Relaxed structures: SrBaHf2O6

In SrBaHf2O6, every Hf atom was replaced by Ti or Zr. Each began in the structure of SrBaHf2O6, and the atoms and the lattice relaxed within its symmetry.

SrBaTi2O6 (P4/mmm), held on the lattice of SrBaHf2O6, relaxed in PBE (GPAW):
{"group": "P4/mmm", "cell": {"a": 4.185, "c": 8.369}, "sites": [["Ba", "1b", 0, 0, 0.5], ["O", "1c", 0.5, 0.5, 0], ["O", "1d", 0.5, 0.5, 0.5], ["O", "4i", 0, 0.5, 0.2406], ["Sr", "1a", 0, 0, 0], ["Ti", "2h", 0.5, 0.5, 0.2425]]}
